Relaxed structures from a DFT study of As on Nb's site in LiNbO3 (R3c)

They can include metastable forms and reference structures, such as a clean host or a free molecule. Learned potentials proposed many of the starting structures, and made any amorphous part.

A periodic cell (AsLi16Nb15O48, charge +4), relaxed in HSE06:
80
Lattice="-5.1376 -8.8986 0 -10.2753 0 0 -5.1376 -2.9662 -9.2559" pbc="T T T"
Li -7.795 -7.483 -9.241
Li -12.788 -7.33 -9.243
Li -10.212 -3.073 -9.216
Nb -15.458 -6.124 -8.674
Nb -17.874 -10.41 -8.601
Nb -12.892 -10.293 -8.616
Nb -10.243 -5.973 -8.564
O -14.612 -4.445 -7.779
O -14.38 -7.265 -7.66
O -11.88 -6.273 -7.655
O -6.73 -2.985 -7.749
O -14.443 -10.66 -7.646
O -12.156 -8.982 -7.574
O -17.401 -8.89 -7.636
O -9.22 -7.212 -7.602
O -6.698 -6.085 -7.619
O -9.724 -4.437 -7.618
O -11.885 -2.809 -7.597
O -9.385 -10.648 -7.464
As -5.163 -3.118 -7.217
Li -12.687 -4.598 -7.097
Li -7.872 -4.535 -7.02
Li -15.394 -8.925 -6.934
Li -10.221 -8.875 -6.846
Nb -12.846 -7.425 -6.224
Nb -7.658 -7.414 -6.201
Nb -10.284 -2.96 -6.208
O -5.401 -3.646 -5.526
O -8.211 -5.787 -5.353
O -16.049 -10.347 -5.342
O -13.82 -8.752 -5.347
O -8.678 -8.621 -5.255
O -11.198 -7.679 -5.312
O -16.291 -7.622 -5.348
O -13.43 -5.863 -5.344
O -11.365 -4.266 -5.332
O -8.643 -3.232 -5.321
O -10.863 -10.359 -5.141
Li -10.225 -5.951 -5.135
O -4.955 -2.573 -4.731
Li -7.702 -1.54 -4.612
Li -7.64 -10.201 -4.48
Li -15.326 -5.985 -4.548
Nb -15.372 -8.9 -3.953
Nb -10.287 -8.782 -3.806
Nb -12.739 -4.626 -3.811
Nb -7.886 -4.441 -3.81
O -6.698 -5.682 -3.088
O -4.185 -4.726 -3.077
O -12.313 -2.958 -3.124
O -7.119 -2.905 -3.058
O -6.697 -9.152 -2.988
O -14.8 -7.405 -2.985
O -9.261 -1.265 -2.975
O -4.107 -1.186 -2.971
O -11.875 -9.05 -2.928
O -9.545 -7.273 -2.933
O -11.863 -5.89 -2.868
O -9.447 -4.598 -2.904
Li -5.133 -2.973 -2.518
Li -7.576 -7.447 -2.445
Li -10.354 -2.85 -2.403
Li -12.944 -7.51 -2.292
Nb -10.241 -6.015 -1.58
Nb -5.141 -5.907 -1.596
Nb -7.677 -1.523 -1.568
Nb -2.608 -1.505 -1.573
Li -15.432 -8.938 -1.131
O -6.185 -7.246 -0.776
O -11.192 -1.782 -0.794
O -13.475 -8.858 -0.699
O -8.33 -8.892 -0.678
O -13.822 -6.197 -0.652
O -10.973 -4.493 -0.658
O -5.779 -4.415 -0.713
O -8.693 -2.825 -0.707
O -3.568 -2.846 -0.699
O -6.065 -1.716 -0.678
O -11.22 -7.293 -0.597
O -8.629 -6.089 -0.609

A periodic cell (AsLi16Nb15O48, charge +3, net moment 1 μB), relaxed in HSE06:
80
Lattice="-5.1376 -8.8986 0 -10.2753 0 0 -5.1376 -2.9662 -9.2559" pbc="T T T"
Li -7.763 -7.486 -9.234
Li -10.251 -3.016 -9.229
Nb -12.877 -10.305 -8.576
Nb -15.441 -6.094 -8.634
Nb -10.234 -5.949 -8.555
Nb -18.058 -10.458 -8.524
O -14.468 -10.62 -7.656
O -14.385 -7.262 -7.658
O -11.884 -6.259 -7.672
O -6.735 -6.193 -7.678
O -6.728 -2.932 -7.719
O -9.501 -10.818 -7.637
O -12.151 -8.964 -7.551
O -17.459 -8.943 -7.626
O -9.246 -7.248 -7.649
O -14.648 -4.478 -7.627
O -9.704 -4.425 -7.628
O -11.906 -2.821 -7.629
Li -12.696 -4.594 -7.078
Li -10.219 -8.881 -7.007
Li -15.43 -8.912 -6.922
Li -7.812 -4.539 -6.935
As -5.323 -3.313 -6.841
Nb -12.813 -7.409 -6.198
Nb -7.699 -7.43 -6.21
Nb -10.304 -2.929 -6.222
O -6.103 -4.271 -5.624
O -16.337 -7.635 -5.351
O -8.317 -5.871 -5.372
O -16.059 -10.322 -5.348
O -13.83 -8.717 -5.344
O -8.726 -8.687 -5.281
O -11.191 -7.659 -5.277
O -13.424 -5.838 -5.348
O -11.402 -4.222 -5.341
O -8.693 -3.188 -5.335
O -4.61 -2.36 -5.295
O -10.711 -10.4 -5.179
Li -10.211 -5.876 -4.796
Li -5.138 -5.837 -4.745
Li -7.837 -1.5 -4.557
Li -7.622 -10.21 -4.472
Nb -15.376 -8.861 -3.913
Nb -7.723 -4.426 -3.938
Nb -10.199 -8.756 -3.777
Nb -12.728 -4.595 -3.807
O -6.648 -5.711 -3.112
O -4.17 -4.655 -3.086
O -12.257 -2.942 -3.095
O -7.043 -2.883 -3.098
O -11.851 -9.086 -3.02
O -6.719 -9.123 -2.999
O -14.751 -7.376 -3.004
O -9.296 -4.646 -3.01
O -9.242 -1.289 -3.039
O -4.1 -1.238 -2.971
O -9.495 -7.29 -2.899
O -11.795 -5.868 -2.928
Li -7.549 -7.404 -2.378
Li -5.1 -2.957 -2.391
Li -10.264 -2.915 -2.419
Li -12.883 -7.498 -2.264
Nb -5.134 -5.894 -1.631
Nb -7.663 -1.528 -1.612
Nb -2.563 -1.489 -1.561
Nb -10.236 -5.997 -1.528
O -13.436 -8.857 -0.762
O -6.186 -7.202 -0.774
O -8.314 -8.877 -0.671
O -13.822 -6.191 -0.673
O -10.929 -4.428 -0.716
O -5.759 -4.389 -0.747
O -8.678 -2.801 -0.714
O -3.546 -2.82 -0.697
O -11.172 -1.725 -0.732
O -6.055 -1.706 -0.703
Li -15.41 -8.873 -0.582
O -11.242 -7.23 -0.611
O -8.61 -6.081 -0.591
Li -7.636 -4.364 -0.007

A periodic cell (AsLi16Nb15O48, charge +2), relaxed in HSE06:
80
Lattice="-5.1376 -8.8986 0 -10.2753 0 0 -5.1376 -2.9662 -9.2559" pbc="T T T"
Li -10.167 -3.077 -9.254
Li -7.741 -7.366 -9.215
Li -12.822 -7.346 -9.232
Li -15.332 -3.039 -9.154
Nb -17.742 -10.351 -8.644
Nb -12.873 -10.28 -8.588
Nb -15.4 -5.975 -8.552
Nb -10.28 -5.948 -8.547
O -14.743 -4.512 -7.832
O -14.38 -7.297 -7.656
O -9.261 -7.24 -7.665
O -11.926 -6.18 -7.676
O -6.805 -6.188 -7.672
O -14.416 -10.637 -7.646
O -9.265 -10.572 -7.568
O -17.277 -8.877 -7.642
O -12.188 -8.887 -7.618
O -9.674 -4.423 -7.642
O -11.839 -2.799 -7.626
O -6.629 -2.848 -7.564
Li -12.939 -4.428 -7.106
Li -7.81 -4.589 -7.027
Li -15.361 -8.879 -6.873
Li -10.227 -8.804 -6.922
O -3.999 -2.515 -6.393
Nb -12.865 -7.359 -6.22
Nb -7.671 -7.405 -6.239
Nb -10.287 -2.978 -6.193
As -5.723 -2.795 -6.134
O -16.019 -10.334 -5.35
O -8.766 -8.689 -5.381
O -8.274 -5.859 -5.355
O -13.48 -5.774 -5.363
O -11.227 -10.287 -5.325
O -13.867 -8.658 -5.322
O -16.352 -7.626 -5.314
O -11.237 -7.593 -5.318
O -11.361 -4.24 -5.307
O -6.017 -4.195 -5.286
O -8.646 -3.212 -5.323
Li -10.167 -6.003 -4.719
Li -7.664 -10.177 -4.583
Li -15.359 -5.873 -4.615
Li -12.979 -10.309 -4.52
Nb -15.404 -8.875 -3.896
Nb -10.287 -8.881 -3.897
Nb -7.715 -4.454 -3.877
Nb -12.747 -4.621 -3.805
O -6.786 -9.138 -3.06
O -12.256 -2.971 -3.108
O -4.137 -1.34 -3.117
O -11.897 -9.115 -2.99
O -14.773 -7.37 -2.998
O -9.6 -7.397 -3.019
O -6.691 -5.753 -3.02
O -9.369 -4.706 -3.026
O -4.169 -4.69 -3.04
O -7.087 -2.943 -3.02
O -9.257 -1.289 -3.034
O -11.84 -5.917 -2.932
Li -7.658 -7.474 -2.39
Li -12.891 -7.544 -2.319
Li -5.119 -2.998 -2.325
Li -10.284 -2.912 -2.323
Nb -5.126 -5.963 -1.56
Nb -10.204 -5.918 -1.613
Nb -7.707 -1.508 -1.571
Nb -2.57 -1.512 -1.616
O -10.945 -4.505 -0.754
O -8.722 -2.857 -0.777
O -11.225 -1.799 -0.788
O -13.439 -8.872 -0.69
O -8.275 -8.885 -0.692
O -11.155 -7.318 -0.678
O -6.099 -7.277 -0.663
O -8.573 -6.138 -0.676
O -5.759 -4.439 -0.713
O -3.601 -2.797 -0.736
O -6.07 -1.726 -0.703
O -13.772 -6.198 -0.633

A periodic cell (AsLi16Nb15O48, charge +1, net moment 1 μB), relaxed in HSE06:
80
Lattice="-5.1376 -8.8986 0 -10.2753 0 0 -5.1376 -2.9662 -9.2559" pbc="T T T"
Li -15.405 -11.844 -9.252
Nb -15.441 -5.964 -8.567
Nb -18.026 -10.405 -8.513
Nb -12.801 -10.398 -8.52
Nb -10.273 -5.907 -8.54
O -14.439 -10.619 -7.655
O -14.405 -7.224 -7.666
O -9.26 -7.225 -7.671
O -11.902 -6.164 -7.655
O -6.764 -6.159 -7.663
O -11.839 -2.783 -7.681
O -17.397 -8.879 -7.647
O -12.183 -8.887 -7.648
O -14.814 -4.373 -7.603
O -9.639 -4.407 -7.65
O -6.581 -2.787 -7.572
O -9.378 -10.693 -7.528
Li -10.221 -8.841 -7.008
Li -15.429 -8.91 -6.931
Li -12.824 -4.448 -6.932
Li -7.67 -4.442 -6.887
As -5.103 -3.125 -6.412
Nb -12.858 -7.43 -6.228
Nb -7.724 -7.41 -6.219
Nb -10.282 -2.95 -6.225
O -10.941 -10.548 -5.362
O -16.061 -10.331 -5.366
O -13.864 -8.735 -5.365
O -8.754 -8.724 -5.359
O -16.363 -7.626 -5.353
O -8.327 -5.873 -5.355
O -11.329 -4.251 -5.378
O -6.102 -4.221 -5.448
O -13.914 -3.207 -5.424
O -11.211 -7.722 -5.35
O -13.463 -5.926 -5.335
O -8.667 -3.174 -5.322
Li -5.155 -5.876 -4.686
Li -2.654 -1.521 -4.729
Li -10.276 -5.858 -4.634
Li -7.783 -1.493 -4.593
Nb -15.431 -8.88 -3.906
Nb -10.244 -8.826 -3.876
Nb -12.881 -4.433 -3.941
Nb -7.68 -4.41 -3.933
O -11.898 -9.105 -3.053
O -6.687 -5.735 -3.063
O -12.252 -2.896 -3.085
O -6.782 -9.093 -3.023
O -14.786 -7.378 -3.025
O -9.621 -7.347 -2.986
O -11.834 -5.7 -3.037
O -9.294 -4.656 -3.021
O -4.207 -4.676 -3.016
O -7.059 -2.892 -3.043
O -9.275 -1.3 -3.041
O -4.161 -1.295 -3.042
Li -10.276 -2.943 -2.378
Li -12.857 -7.389 -2.324
Li -7.663 -7.39 -2.305
Li -5.133 -2.96 -2.334
Nb -10.269 -5.919 -1.57
Nb -5.153 -5.914 -1.605
Nb -7.7 -1.464 -1.602
Nb -2.574 -1.479 -1.61
O -8.318 -8.867 -0.686
O -13.479 -8.836 -0.717
O -11.296 -7.196 -0.7
O -6.166 -7.243 -0.728
O -13.825 -6.166 -0.669
O -8.658 -6.145 -0.661
O -10.905 -4.374 -0.702
O -5.784 -4.404 -0.724
O -8.704 -2.75 -0.694
O -3.58 -2.788 -0.736
O -11.215 -1.697 -0.722
O -6.078 -1.679 -0.709
Li -15.418 -8.894 -0.09
Li -2.606 -4.462 -0.007
Li -7.693 -4.422 -0.012

A periodic cell (AsLi16Nb15O48), relaxed in HSE06:
80
Lattice="-5.1376 -8.8986 0 -10.2753 0 0 -5.1376 -2.9662 -9.2559" pbc="T T T"
Nb -18.018 -10.4 -8.527
Nb -12.812 -10.39 -8.527
Nb -15.418 -5.895 -8.528
Nb -10.277 -5.933 -8.532
O -14.453 -10.612 -7.666
O -17.373 -8.876 -7.663
O -12.218 -8.857 -7.678
O -14.42 -7.212 -7.658
O -9.291 -7.249 -7.651
O -6.775 -6.159 -7.687
O -11.912 -6.14 -7.657
O -9.632 -4.421 -7.652
O -11.835 -2.784 -7.684
O -9.347 -10.697 -7.55
O -14.872 -4.347 -7.56
O -6.605 -2.743 -7.56
Li -15.415 -8.904 -6.968
Li -10.282 -8.952 -6.918
Li -12.896 -4.397 -6.924
Li -7.653 -4.433 -6.932
As -5.144 -2.966 -6.265
Nb -12.85 -7.414 -6.229
Nb -7.707 -7.415 -6.231
Nb -10.278 -2.961 -6.23
O -10.848 -10.416 -5.403
O -16.056 -10.339 -5.367
O -13.849 -8.734 -5.366
O -11.218 -7.664 -5.359
O -16.348 -7.624 -5.355
O -8.309 -5.877 -5.37
O -11.314 -4.255 -5.372
O -6.115 -4.187 -5.409
O -13.874 -3.201 -5.409
O -8.697 -8.717 -5.34
O -13.486 -5.915 -5.335
O -8.662 -3.166 -5.331
Li -12.793 -10.398 -4.719
Li -5.152 -5.871 -4.713
Li -12.891 -1.523 -4.716
Li -10.274 -5.934 -4.636
Nb -15.413 -8.899 -3.907
Nb -10.274 -8.941 -3.943
Nb -12.886 -4.43 -3.945
Nb -7.675 -4.418 -3.944
O -11.92 -9.139 -3.068
O -6.679 -5.751 -3.069
O -12.237 -2.909 -3.073
O -6.771 -9.104 -3.026
O -14.77 -7.391 -3.022
O -9.673 -7.409 -3.04
O -11.855 -5.71 -3.039
O -9.297 -4.678 -3.044
O -4.206 -4.668 -3.017
O -7.074 -2.929 -3.009
O -9.291 -1.314 -3.02
O -4.142 -1.309 -3.009
Li -12.832 -7.408 -2.358
Li -7.721 -7.403 -2.36
Li -10.279 -2.986 -2.343
Li -5.14 -2.971 -2.33
Nb -10.279 -5.931 -1.609
Nb -5.148 -5.932 -1.603
Nb -7.707 -1.471 -1.603
Nb -2.571 -1.488 -1.602
O -13.486 -8.853 -0.71
O -8.315 -8.883 -0.681
O -6.149 -7.252 -0.719
O -11.3 -7.219 -0.717
O -13.815 -6.161 -0.677
O -8.651 -6.174 -0.708
O -10.878 -4.402 -0.716
O -5.783 -4.416 -0.727
O -8.709 -2.757 -0.681
O -3.567 -2.801 -0.724
O -11.207 -1.698 -0.711
O -6.079 -1.686 -0.715
Li -10.278 -8.877 -0.016
Li -12.829 -4.459 -0.025
Li -7.724 -4.445 -0.03
Li -0.013 -0.006 -0.004

A periodic cell (AsLi16Nb15O48, charge -1, net moment 1 μB), relaxed in HSE06:
80
Lattice="-5.1376 -8.8986 0 -10.2753 0 0 -5.1376 -2.9662 -9.2559" pbc="T T T"
Li -5.146 -2.968 -9.087
Nb -18.003 -10.362 -8.539
Nb -12.855 -10.402 -8.538
Nb -15.389 -5.928 -8.541
Nb -10.276 -5.93 -8.534
O -14.522 -10.585 -7.674
O -9.331 -10.481 -7.728
O -12.214 -8.866 -7.656
O -17.321 -8.832 -7.672
O -14.406 -7.283 -7.67
O -9.28 -7.238 -7.656
O -11.909 -6.151 -7.661
O -6.768 -6.146 -7.66
O -14.693 -4.478 -7.732
O -9.646 -4.414 -7.657
O -11.85 -2.786 -7.657
O -6.81 -2.836 -7.735
Li -15.416 -8.9 -6.964
Li -10.308 -8.957 -6.925
Li -12.881 -4.394 -6.93
Li -7.641 -4.447 -6.931
Nb -12.859 -7.426 -6.247
Nb -7.693 -7.417 -6.25
Nb -10.286 -2.95 -6.248
As -5.14 -2.966 -6.025
O -8.704 -8.724 -5.356
O -11.222 -7.663 -5.358
O -13.485 -5.901 -5.358
O -8.309 -5.881 -5.365
O -11.308 -4.254 -5.366
O -8.65 -3.172 -5.352
O -10.927 -10.405 -5.311
O -16.052 -10.339 -5.346
O -13.853 -8.732 -5.347
O -16.348 -7.629 -5.34
O -6.081 -4.259 -5.31
O -13.824 -3.134 -5.311
Li -12.836 -10.388 -4.661
Li -7.72 -10.384 -4.658
Li -5.139 -5.916 -4.657
Li -10.277 -5.935 -4.638
Nb -15.415 -8.896 -3.912
Nb -10.268 -8.91 -3.924
Nb -12.861 -4.45 -3.924
Nb -7.703 -4.433 -3.925
O -9.641 -7.375 -3.071
O -11.846 -5.76 -3.069
O -9.345 -4.661 -3.071
O -11.907 -9.119 -3.039
O -6.777 -9.112 -3.039
O -14.777 -7.379 -3.036
O -6.706 -5.751 -3.039
O -4.206 -4.665 -3.035
O -12.22 -2.931 -3.04
O -7.074 -2.928 -3.03
O -9.281 -1.311 -3.035
O -4.141 -1.31 -3.03
Li -12.832 -7.408 -2.326
Li -7.72 -7.404 -2.325
Li -10.279 -2.984 -2.326
Li -5.139 -2.968 -2.307
Nb -10.28 -5.932 -1.616
Nb -5.141 -5.936 -1.597
Nb -7.715 -1.48 -1.597
Nb -2.569 -1.477 -1.594
O -8.375 -8.852 -0.759
O -11.275 -7.249 -0.764
O -13.762 -6.125 -0.755
O -8.642 -6.14 -0.76
O -10.919 -4.411 -0.765
O -8.704 -2.821 -0.758
O -13.476 -8.862 -0.722
O -6.143 -7.239 -0.727
O -5.771 -4.412 -0.722
O -3.575 -2.791 -0.722
O -11.22 -1.696 -0.72
O -6.08 -1.698 -0.716
Li -10.299 -8.882 -0.011
Li -7.709 -4.469 -0.013
Li -12.823 -4.439 -0.012

A periodic cell (AsLi16Nb15O48, charge -2), relaxed in HSE06:
80
Lattice="-5.1376 -8.8986 0 -10.2753 0 0 -5.1376 -2.9662 -9.2559" pbc="T T T"
Li -5.147 -2.971 -9.024
Nb -12.893 -10.391 -8.574
Nb -17.973 -10.333 -8.575
Nb -15.376 -5.969 -8.576
Nb -10.273 -5.931 -8.542
O -6.921 -2.885 -7.854
O -9.311 -10.353 -7.839
O -14.592 -4.554 -7.844
O -14.553 -10.569 -7.693
O -12.21 -8.877 -7.655
O -17.286 -8.808 -7.695
O -14.4 -7.322 -7.691
O -9.273 -7.233 -7.658
O -11.905 -6.156 -7.665
O -6.756 -6.138 -7.657
O -9.648 -4.412 -7.662
O -11.856 -2.781 -7.652
Li -15.414 -8.902 -6.978
Li -10.323 -8.956 -6.929
Li -7.633 -4.459 -6.94
Li -12.87 -4.388 -6.938
Nb -12.855 -7.43 -6.254
Nb -7.689 -7.418 -6.256
Nb -10.285 -2.95 -6.253
As -5.136 -2.968 -6.04
O -8.689 -8.731 -5.362
O -11.223 -7.65 -5.367
O -13.491 -5.904 -5.366
O -8.311 -5.889 -5.373
O -11.29 -4.259 -5.372
O -8.643 -3.162 -5.362
O -16.054 -10.336 -5.346
O -13.848 -8.739 -5.346
O -16.338 -7.626 -5.341
O -10.931 -10.361 -5.238
O -6.1 -4.281 -5.228
O -13.787 -3.147 -5.234
Li -17.985 -10.387 -4.651
Li -12.835 -10.384 -4.66
Li -15.413 -5.921 -4.654
Li -10.27 -5.939 -4.637
Nb -15.411 -8.896 -3.924
Nb -10.284 -8.947 -3.927
Nb -12.875 -4.415 -3.926
Nb -7.662 -4.431 -3.931
O -9.641 -7.361 -3.105
O -11.836 -5.767 -3.095
O -9.347 -4.664 -3.097
O -11.911 -9.101 -3.008
O -6.773 -9.114 -3.047
O -14.776 -7.377 -3.045
O -6.711 -5.764 -3.011
O -4.208 -4.666 -3.026
O -12.199 -2.928 -3.014
O -7.068 -2.919 -3.024
O -9.275 -1.309 -3.041
O -4.134 -1.317 -3.022
Li -12.819 -7.389 -2.344
Li -7.742 -7.405 -2.348
Li -10.263 -3.003 -2.345
Li -5.136 -2.97 -2.306
Nb -10.278 -5.934 -1.68
Nb -5.137 -5.947 -1.594
Nb -7.722 -1.479 -1.595
Nb -2.558 -1.471 -1.591
O -8.41 -8.835 -0.816
O -11.267 -7.252 -0.796
O -13.724 -6.103 -0.81
O -8.638 -6.139 -0.796
O -10.917 -4.411 -0.802
O -8.694 -2.862 -0.81
O -13.478 -8.864 -0.722
O -6.136 -7.243 -0.729
O -5.763 -4.413 -0.72
O -3.571 -2.788 -0.719
O -11.213 -1.692 -0.723
O -6.08 -1.7 -0.713
Li -10.312 -8.879 -0.034
Li -7.702 -4.486 -0.035
Li -12.808 -4.431 -0.036

A periodic cell (AsLi16Nb15O48, charge +2, net moment 2 μB), relaxed in HSE06:
80
Lattice="-5.1376 -8.8986 0 -10.2753 0 0 -5.1376 -2.9662 -9.2559" pbc="T T T"
Nb -17.975 -10.388 -8.552
Nb -12.841 -10.368 -8.552
Nb -15.424 -5.933 -8.551
Nb -10.272 -5.93 -8.547
O -14.453 -10.625 -7.652
O -11.896 -6.193 -7.654
O -9.41 -10.643 -7.618
O -17.381 -8.872 -7.648
O -12.203 -8.895 -7.646
O -14.407 -7.204 -7.645
O -9.249 -7.214 -7.649
O -6.749 -6.124 -7.649
O -9.682 -4.405 -7.648
O -14.789 -4.322 -7.613
O -11.88 -2.785 -7.646
O -6.629 -2.828 -7.626
Li -10.245 -8.831 -6.99
Li -12.792 -4.515 -6.997
Li -7.78 -4.454 -6.989
Li -15.414 -8.901 -6.928
As -5.143 -2.961 -6.591
Nb -12.855 -7.432 -6.218
Nb -7.688 -7.412 -6.22
Nb -10.289 -2.948 -6.22
O -10.875 -10.582 -5.422
O -16.056 -10.334 -5.357
O -13.852 -8.739 -5.357
O -11.205 -7.734 -5.352
O -8.256 -5.832 -5.361
O -11.375 -4.236 -5.361
O -5.964 -4.126 -5.426
O -13.977 -3.086 -5.43
O -8.723 -8.694 -5.331
O -16.34 -7.623 -5.348
O -13.445 -5.9 -5.33
O -8.668 -3.202 -5.325
Li -10.272 -5.927 -4.69
Li -7.723 -10.347 -4.643
Li -15.377 -5.917 -4.641
Li -7.714 -1.514 -4.648
Nb -15.41 -8.896 -3.898
Nb -10.234 -8.863 -3.88
Nb -12.824 -4.506 -3.876
Nb -7.763 -4.433 -3.88
O -11.893 -9.145 -3.072
O -6.697 -5.732 -3.068
O -12.238 -2.935 -3.067
O -6.769 -9.116 -3.024
O -14.778 -7.382 -3.019
O -9.634 -7.37 -2.982
O -11.839 -5.777 -2.98
O -9.359 -4.664 -2.989
O -4.2 -4.671 -3.034
O -7.083 -2.933 -3.022
O -9.281 -1.309 -3.018
O -4.133 -1.305 -3.025
Li -12.864 -7.457 -2.342
Li -7.663 -7.417 -2.348
Li -5.135 -2.968 -2.346
Li -10.297 -2.932 -2.345
Nb -5.146 -5.918 -1.603
Nb -7.692 -1.481 -1.603
Nb -2.579 -1.491 -1.6
Nb -10.276 -5.934 -1.537
O -8.32 -8.878 -0.685
O -13.459 -8.837 -0.734
O -11.28 -7.239 -0.663
O -6.168 -7.237 -0.734
O -13.812 -6.157 -0.675
O -8.644 -6.149 -0.66
O -10.901 -4.408 -0.666
O -5.778 -4.408 -0.724
O -8.706 -2.758 -0.677
O -3.573 -2.8 -0.722
O -11.206 -1.718 -0.725
O -6.072 -1.693 -0.713
Li -15.414 -8.897 -0.217
Li -7.688 -4.413 -0.004
Li -2.601 -4.449 -0.003
Li -5.12 -0.026 -0.002

A periodic cell (AsLi16Nb15O48, charge +4), relaxed in DD-RSH-CAM:
80
Lattice="-5.1376 -8.8986 0 -10.2753 0 0 -5.1376 -2.9662 -9.2559" pbc="T T T"
Li -7.807 -7.481 -9.235
Li -12.782 -7.319 -9.235
Li -10.205 -3.09 -9.212
Nb -15.456 -6.127 -8.674
Nb -17.868 -10.401 -8.601
Nb -12.899 -10.302 -8.612
Nb -10.25 -5.977 -8.567
O -14.636 -4.435 -7.8
O -6.717 -2.971 -7.766
O -14.376 -7.238 -7.657
O -14.428 -10.683 -7.639
O -12.185 -8.983 -7.576
O -17.426 -8.894 -7.631
O -9.217 -7.187 -7.599
O -11.872 -6.276 -7.649
O -6.685 -6.101 -7.625
O -9.745 -4.442 -7.619
O -11.894 -2.789 -7.59
O -9.387 -10.646 -7.509
As -5.156 -3.101 -7.248
Li -12.685 -4.603 -7.12
Li -7.887 -4.542 -7.043
Li -15.387 -8.921 -6.906
Li -10.226 -8.879 -6.839
Nb -12.842 -7.429 -6.221
Nb -7.656 -7.406 -6.197
Nb -10.291 -2.969 -6.204
O -5.352 -3.575 -5.573
O -8.195 -5.789 -5.35
O -16.026 -10.353 -5.339
O -13.83 -8.735 -5.345
O -8.689 -8.592 -5.258
O -11.207 -7.684 -5.309
O -16.305 -7.649 -5.343
O -13.412 -5.877 -5.338
O -11.368 -4.257 -5.326
O -8.666 -3.255 -5.311
Li -10.226 -5.962 -5.201
O -10.867 -10.332 -5.131
O -4.937 -2.52 -4.781
Li -7.694 -1.554 -4.606
Li -7.634 -10.166 -4.457
Li -15.298 -6.034 -4.509
Nb -15.368 -8.912 -3.953
Nb -10.285 -8.775 -3.798
Nb -12.732 -4.636 -3.803
Nb -7.9 -4.451 -3.798
O -6.703 -5.667 -3.079
O -4.18 -4.751 -3.092
O -12.333 -2.976 -3.115
O -7.132 -2.912 -3.072
O -6.689 -9.173 -2.997
O -14.822 -7.415 -2.984
O -9.254 -1.255 -2.975
O -4.096 -1.169 -2.981
O -11.859 -9.05 -2.916
O -9.556 -7.27 -2.917
O -9.441 -4.608 -2.877
O -11.857 -5.882 -2.85
Li -5.134 -2.981 -2.565
Li -7.562 -7.463 -2.441
Li -10.353 -2.832 -2.388
Li -12.96 -7.527 -2.29
Nb -10.242 -6.016 -1.573
Nb -5.142 -5.911 -1.591
Nb -7.679 -1.52 -1.565
Nb -2.611 -1.51 -1.574
Li -15.433 -8.939 -1.121
O -6.19 -7.232 -0.781
O -11.205 -1.791 -0.803
O -13.463 -8.866 -0.704
O -8.313 -8.903 -0.679
O -13.831 -6.206 -0.655
O -5.759 -4.424 -0.702
O -8.695 -2.811 -0.707
O -3.578 -2.824 -0.691
O -6.083 -1.732 -0.67
O -11.232 -7.277 -0.585
O -8.645 -6.116 -0.594
O -10.951 -4.493 -0.642

A periodic cell (AsLi16Nb15O48, charge +3, net moment 1 μB), relaxed in DD-RSH-CAM:
80
Lattice="-5.1376 -8.8986 0 -10.2753 0 0 -5.1376 -2.9662 -9.2559" pbc="T T T"
Li -7.772 -7.491 -9.228
Li -10.249 -3.024 -9.225
Nb -12.883 -10.307 -8.576
Nb -15.437 -6.101 -8.633
Nb -10.239 -5.948 -8.55
Nb -18.055 -10.467 -8.526
O -9.486 -10.848 -7.653
O -14.452 -10.641 -7.651
O -14.375 -7.237 -7.655
O -11.874 -6.265 -7.664
O -6.72 -6.218 -7.679
O -6.718 -2.906 -7.728
O -17.498 -8.956 -7.619
O -12.17 -8.964 -7.556
O -9.243 -7.231 -7.646
O -14.675 -4.481 -7.63
O -9.718 -4.431 -7.625
O -11.903 -2.81 -7.63
Li -12.699 -4.6 -7.09
Li -10.228 -8.871 -7.025
Li -15.425 -8.913 -6.914
Li -7.803 -4.531 -6.923
As -5.326 -3.303 -6.858
Nb -12.806 -7.41 -6.194
Nb -7.702 -7.429 -6.209
Nb -10.307 -2.933 -6.223
O -6.097 -4.24 -5.645
O -16.036 -10.327 -5.351
O -16.351 -7.655 -5.354
O -8.293 -5.87 -5.37
O -13.836 -8.696 -5.34
O -8.731 -8.659 -5.27
O -11.201 -7.671 -5.271
O -13.398 -5.846 -5.341
O -11.407 -4.207 -5.338
O -8.711 -3.211 -5.328
O -4.632 -2.339 -5.329
O -10.716 -10.388 -5.192
Li -10.193 -5.878 -4.813
Li -5.14 -5.82 -4.759
Li -7.611 -10.19 -4.461
Li -7.871 -1.505 -4.545
Nb -15.375 -8.858 -3.919
Nb -7.732 -4.428 -3.929
Nb -10.199 -8.758 -3.771
Nb -12.717 -4.592 -3.805
O -6.638 -5.687 -3.113
O -4.149 -4.674 -3.083
O -12.267 -2.954 -3.081
O -7.07 -2.883 -3.096
O -11.833 -9.098 -3.012
O -6.708 -9.14 -3.007
O -14.774 -7.382 -2.999
O -9.284 -4.662 -3.004
O -9.233 -1.269 -3.042
O -4.09 -1.226 -2.981
O -9.515 -7.296 -2.889
O -11.783 -5.85 -2.917
Li -7.543 -7.408 -2.385
Li -5.101 -2.961 -2.394
Li -10.254 -2.906 -2.418
Li -12.891 -7.506 -2.262
Nb -5.136 -5.896 -1.628
Nb -7.661 -1.528 -1.608
Nb -2.563 -1.488 -1.559
Nb -10.24 -6.005 -1.517
O -13.425 -8.861 -0.765
O -6.192 -7.189 -0.781
O -8.295 -8.883 -0.673
O -13.834 -6.21 -0.674
O -10.899 -4.431 -0.707
O -5.736 -4.395 -0.739
O -8.682 -2.784 -0.715
O -3.555 -2.798 -0.691
O -11.183 -1.736 -0.733
O -6.067 -1.722 -0.698
Li -15.413 -8.875 -0.609
O -11.248 -7.217 -0.607
O -8.618 -6.103 -0.584
Li -7.631 -4.357 -0.007
